Computed properties of Ba3Pd3Zn3GaSi2 (Cm)

Ba3Pd3Zn3GaSi2 was built from BaPdZnGa (R3m) by replacing 66.7% of the Ga by Si in an ordered pattern.

Method
r2SCAN: meta-GGA DFT, gave the structure
HSE06: hybrid DFT, relaxed for itself
PBEsol: plane-wave DFT, relaxed for itself
PET-OMAD-S: machine-learned potential, relaxed for itself

Computing times, on virtual CPUs of a shared AMD EPYC server
Method | k-points | One run
r2SCAN | 6×6×6 | 4.7 min on 2 CPUs
PBEsol | 6×6×6 | 3.5 min on 1 CPU
HSE06 | 6×6×6 | 4.2 min on 16 CPUs
PET-OMAD-S | n/a | under 1 s on 1 CPU
One run is the wall time to compute the 12-atom cell from scratch, at fixed geometry with those k-points, plus any analysis of its bands, orbitals and charges, which differs between methods.

HSE06 tends to make a metal's bands too wide and its moments too large, so a GGA is often nearer to measurement. The density of states is a broadened average over interpolated bands, and can be 20% or more from the value at the Fermi level itself.

Structure
The crystal is monoclinic, Cm (No. 8), with a = 7.574 Å, b = 13.116 Å, c = 6.286 Å, β = 113.7°. Its sites are Zn 4b (0.352, 0.1649, 0.561), 2a (0.859, 0, 0.565); Si 4b (0.148, 0.3334, 0.444); Ga 2a (0.150, 0, 0.451); Pd 4b (0.474, 0.3285, 0.435), 2a (0.490, 0, 0.440); Ba 4b (0.166, 0.1694, 0.998), 2a (0.667, 0, 0.001).

Stability
At 0 K, r2SCAN finds no imaginary vibration at the zone centre.

Properties
Property | r2SCAN | HSE06 | PBEsol | PET-OMAD-S
Formation energy (eV/atom) | −0.524 | −0.560 | −0.499 | −0.496
Volume per atom (Å³) | 23.82 | 24.23 | 23.12 | 23.13
Bulk modulus (GPa) | n/a | n/a | 57 | 54
Density of states within 0.4 eV of E_F (states/eV per atom) | 0.54 | 0.41 | 0.58 | n/a

It has no band gap in r2SCAN. It has none in HSE06 either.